Relaxed structures: MgLa2

In MgLa2, every Mg atom was replaced by Al, Zn or Ag. Each began in the structure of MgLa2, and the atoms and the lattice relaxed within its symmetry.

MgLa2 (P4/mmm), relaxed in PBEsol (our DFT code):
{"group": "P4/mmm", "cell": {"a": 3.765, "c": 13.251}, "sites": [["La", "1a", 0, 0, 0], ["La", "1d", 0.5, 0.5, 0.5], ["La", "2g", 0, 0, 0.3149], ["Mg", "2h", 0.5, 0.5, 0.157]]}

MgLa2 (P4/mmm), relaxed in AM05 (VASP):
{"group": "P4/mmm", "cell": {"a": 3.801, "c": 13.177}, "sites": [["La", "1a", 0, 0, 0], ["La", "1d", 0.5, 0.5, 0.5], ["La", "2g", 0, 0, 0.3124], ["Mg", "2h", 0.5, 0.5, 0.156]]}

MgLa2 (P4/mmm), relaxed in r2SCAN+D3(BJ) (our DFT code):
{"group": "P4/mmm", "cell": {"a": 3.868, "c": 13.077}, "sites": [["La", "1a", 0, 0, 0], ["La", "1d", 0.5, 0.5, 0.5], ["La", "2g", 0, 0, 0.3095], ["Mg", "2h", 0.5, 0.5, 0.1554]]}

MgLa2 (P4/mmm), relaxed in HSE06 (our DFT code):
{"group": "P4/mmm", "cell": {"a": 3.932, "c": 13.263}, "sites": [["La", "1a", 0, 0, 0], ["La", "1d", 0.5, 0.5, 0.5], ["La", "2g", 0, 0, 0.2997], ["Mg", "2h", 0.5, 0.5, 0.1504]]}

AlLa2 (P4/mmm), relaxed in PBEsol (our DFT code):
{"group": "P4/mmm", "cell": {"a": 3.683, "c": 12.765}, "sites": [["Al", "2h", 0.5, 0.5, 0.1543], ["La", "1a", 0, 0, 0], ["La", "1d", 0.5, 0.5, 0.5], ["La", "2g", 0, 0, 0.3018]]}

AlLa2 (P4/mmm), relaxed in AM05 (VASP):
{"group": "P4/mmm", "cell": {"a": 3.691, "c": 12.793}, "sites": [["Al", "2h", 0.5, 0.5, 0.1532], ["La", "1a", 0, 0, 0], ["La", "1d", 0.5, 0.5, 0.5], ["La", "2g", 0, 0, 0.2999]]}

AlLa2 (P4/mmm), relaxed in r2SCAN+D3(BJ) (our DFT code):
{"group": "P4/mmm", "cell": {"a": 3.719, "c": 13.031}, "sites": [["Al", "2h", 0.5, 0.5, 0.1533], ["La", "1a", 0, 0, 0], ["La", "1d", 0.5, 0.5, 0.5], ["La", "2g", 0, 0, 0.2982]]}

AlLa2 (P4/mmm), relaxed in HSE06 (our DFT code):
{"group": "P4/mmm", "cell": {"a": 3.693, "c": 13.793}, "sites": [["Al", "2h", 0.5, 0.5, 0.1489], ["La", "1a", 0, 0, 0], ["La", "1d", 0.5, 0.5, 0.5], ["La", "2g", 0, 0, 0.29]]}

ZnLa2 (P4/mmm), relaxed in PBEsol (our DFT code):
{"group": "P4/mmm", "cell": {"a": 3.701, "c": 12.3}, "sites": [["La", "1a", 0, 0, 0], ["La", "1d", 0.5, 0.5, 0.5], ["La", "2g", 0, 0, 0.2949], ["Zn", "2h", 0.5, 0.5, 0.151]]}

ZnLa2 (P4/mmm), relaxed in AM05 (VASP):
{"group": "P4/mmm", "cell": {"a": 3.714, "c": 12.339}, "sites": [["La", "1a", 0, 0, 0], ["La", "1d", 0.5, 0.5, 0.5], ["La", "2g", 0, 0, 0.2936], ["Zn", "2h", 0.5, 0.5, 0.1503]]}

ZnLa2 (P4/mmm), relaxed in r2SCAN+D3(BJ) (our DFT code):
{"group": "P4/mmm", "cell": {"a": 3.763, "c": 12.321}, "sites": [["La", "1a", 0, 0, 0], ["La", "1d", 0.5, 0.5, 0.5], ["La", "2g", 0, 0, 0.2925], ["Zn", "2h", 0.5, 0.5, 0.1515]]}

ZnLa2 (P4/mmm), relaxed in HSE06 (our DFT code):
{"group": "P4/mmm", "cell": {"a": 3.801, "c": 12.859}, "sites": [["La", "1a", 0, 0, 0], ["La", "1d", 0.5, 0.5, 0.5], ["La", "2g", 0, 0, 0.286], ["Zn", "2h", 0.5, 0.5, 0.1459]]}

AgLa2 (P4/mmm), relaxed in PBEsol (our DFT code):
{"group": "P4/mmm", "cell": {"a": 3.723, "c": 12.488}, "sites": [["Ag", "2h", 0.5, 0.5, 0.1516], ["La", "1a", 0, 0, 0], ["La", "1d", 0.5, 0.5, 0.5], ["La", "2g", 0, 0, 0.3016]]}

AgLa2 (P4/mmm), relaxed in AM05 (VASP):
{"group": "P4/mmm", "cell": {"a": 3.727, "c": 12.606}, "sites": [["Ag", "2h", 0.5, 0.5, 0.1504], ["La", "1a", 0, 0, 0], ["La", "1d", 0.5, 0.5, 0.5], ["La", "2g", 0, 0, 0.3]]}

AgLa2 (P4/mmm), relaxed in r2SCAN+D3(BJ) (our DFT code):
{"group": "P4/mmm", "cell": {"a": 3.775, "c": 12.571}, "sites": [["Ag", "2h", 0.5, 0.5, 0.1502], ["La", "1a", 0, 0, 0], ["La", "1d", 0.5, 0.5, 0.5], ["La", "2g", 0, 0, 0.3005]]}

AgLa2 (P4/mmm), relaxed in HSE06 (our DFT code):
{"group": "P4/mmm", "cell": {"a": 3.834, "c": 13.02}, "sites": [["Ag", "2h", 0.5, 0.5, 0.1478], ["La", "1a", 0, 0, 0], ["La", "1d", 0.5, 0.5, 0.5], ["La", "2g", 0, 0, 0.2933]]}

AlLa2 (P4/mmm), held on the lattice of MgLa2, relaxed in r2SCAN (our DFT code):
{"group": "P4/mmm", "cell": {"a": 3.913, "c": 13.158}, "sites": [["Al", "2h", 0.5, 0.5, 0.1487], ["La", "1a", 0, 0, 0], ["La", "1d", 0.5, 0.5, 0.5], ["La", "2g", 0, 0, 0.2874]]}

AlLa2 (P4/mmm), held on the lattice of MgLa2, relaxed in PBEsol (our DFT code):
{"group": "P4/mmm", "cell": {"a": 3.765, "c": 13.252}, "sites": [["Al", "2h", 0.5, 0.5, 0.1511], ["La", "1a", 0, 0, 0], ["La", "1d", 0.5, 0.5, 0.5], ["La", "2g", 0, 0, 0.2947]]}

AlLa2 (P4/mmm), held on the lattice of MgLa2, relaxed in AM05 (VASP):
{"group": "P4/mmm", "cell": {"a": 3.801, "c": 13.177}, "sites": [["Al", "2h", 0.5, 0.5, 0.1493], ["La", "1a", 0, 0, 0], ["La", "1d", 0.5, 0.5, 0.5], ["La", "2g", 0, 0, 0.2918]]}

AlLa2 (P4/mmm), held on the lattice of MgLa2, relaxed in r2SCAN+D3(BJ) (our DFT code):
{"group": "P4/mmm", "cell": {"a": 3.867, "c": 13.078}, "sites": [["Al", "2h", 0.5, 0.5, 0.15], ["La", "1a", 0, 0, 0], ["La", "1d", 0.5, 0.5, 0.5], ["La", "2g", 0, 0, 0.2904]]}

AlLa2 (P4/mmm), held on the lattice of MgLa2, relaxed in HSE06 (our DFT code):
{"group": "P4/mmm", "cell": {"a": 3.932, "c": 13.265}, "sites": [["Al", "2h", 0.5, 0.5, 0.1449], ["La", "1a", 0, 0, 0], ["La", "1d", 0.5, 0.5, 0.5], ["La", "2g", 0, 0, 0.2815]]}
